Relaxed structures: CaAl2Si2

In CaAl2Si2, every Si atom was replaced by Ga or Ge. Each began in the structure of CaAl2Si2, and the atoms and the lattice relaxed within its symmetry.

CaAl2Si2 (P-3m1), relaxed in optB88-vdW (VASP):
{"group": "P-3m1", "cell": {"a": 4.152, "c": 7.069}, "sites": [["Al", "2d", "1/3", "2/3", 0.6319], ["Ca", "1a", 0, 0, 0], ["Si", "2d", "1/3", "2/3", 0.2629]]}

CaAl2Si2 (P-3m1), relaxed in AM05 (SIESTA):
{"group": "P-3m1", "cell": {"a": 4.134, "c": 6.957}, "sites": [["Al", "2d", "1/3", "2/3", 0.631], ["Ca", "1a", 0, 0, 0], ["Si", "2d", "1/3", "2/3", 0.2599]]}

CaAl2Ga2 (P-3m1), relaxed in optB88-vdW (VASP):
{"group": "P-3m1", "cell": {"a": 4.153, "c": 7.542}, "sites": [["Al", "2d", "1/3", "2/3", 0.6042], ["Ca", "1a", 0, 0, 0], ["Ga", "2d", "1/3", "2/3", 0.255]]}

CaAl2Ga2 (P-3m1), relaxed in r2SCAN (our DFT code):
{"group": "P-3m1", "cell": {"a": 4.135, "c": 7.549}, "sites": [["Al", "2d", "1/3", "2/3", 0.6034], ["Ca", "1a", 0, 0, 0], ["Ga", "2d", "1/3", "2/3", 0.2591]]}

CaAl2Ga2 (P-3m1), relaxed in AM05 (SIESTA):
{"group": "P-3m1", "cell": {"a": 4.14, "c": 7.399}, "sites": [["Al", "2d", "1/3", "2/3", 0.6083], ["Ca", "1a", 0, 0, 0], ["Ga", "2d", "1/3", "2/3", 0.254]]}

CaAl2Ge2 (P-3m1), relaxed in PBEsol (our DFT code):
{"group": "P-3m1", "cell": {"a": 4.164, "c": 7.037}, "sites": [["Al", "2d", "1/3", "2/3", 0.6295], ["Ca", "1a", 0, 0, 0], ["Ge", "2d", "1/3", "2/3", 0.2568]]}

CaAl2Ge2 (P-3m1), relaxed in optB88-vdW (VASP):
{"group": "P-3m1", "cell": {"a": 4.191, "c": 7.129}, "sites": [["Al", "2d", "1/3", "2/3", 0.6299], ["Ca", "1a", 0, 0, 0], ["Ge", "2d", "1/3", "2/3", 0.2583]]}

CaAl2Ge2 (P-3m1), relaxed in AM05 (SIESTA):
{"group": "P-3m1", "cell": {"a": 4.176, "c": 7.042}, "sites": [["Al", "2d", "1/3", "2/3", 0.629], ["Ca", "1a", 0, 0, 0], ["Ge", "2d", "1/3", "2/3", 0.2559]]}

CaAl2Ga2 (P-3m1), held on the lattice of CaAl2Si2, relaxed in PBEsol (our DFT code):
{"group": "P-3m1", "cell": {"a": 4.129, "c": 6.976}, "sites": [["Al", "2d", "1/3", "2/3", 0.6244], ["Ca", "1a", 0, 0, 0], ["Ga", "2d", "1/3", "2/3", 0.253]]}

CaAl2Ga2 (P-3m1), held on the lattice of CaAl2Si2, relaxed in optB88-vdW (VASP):
{"group": "P-3m1", "cell": {"a": 4.152, "c": 7.07}, "sites": [["Al", "2d", "1/3", "2/3", 0.6231], ["Ca", "1a", 0, 0, 0], ["Ga", "2d", "1/3", "2/3", 0.2539]]}

CaAl2Ga2 (P-3m1), held on the lattice of CaAl2Si2, relaxed in r2SCAN (our DFT code):
{"group": "P-3m1", "cell": {"a": 4.139, "c": 7.102}, "sites": [["Al", "2d", "1/3", "2/3", 0.6207], ["Ca", "1a", 0, 0, 0], ["Ga", "2d", "1/3", "2/3", 0.258]]}

CaAl2Ga2 (P-3m1), held on the lattice of CaAl2Si2, relaxed in AM05 (SIESTA):
{"group": "P-3m1", "cell": {"a": 4.134, "c": 6.957}, "sites": [["Al", "2d", "1/3", "2/3", 0.6237], ["Ca", "1a", 0, 0, 0], ["Ga", "2d", "1/3", "2/3", 0.2508]]}
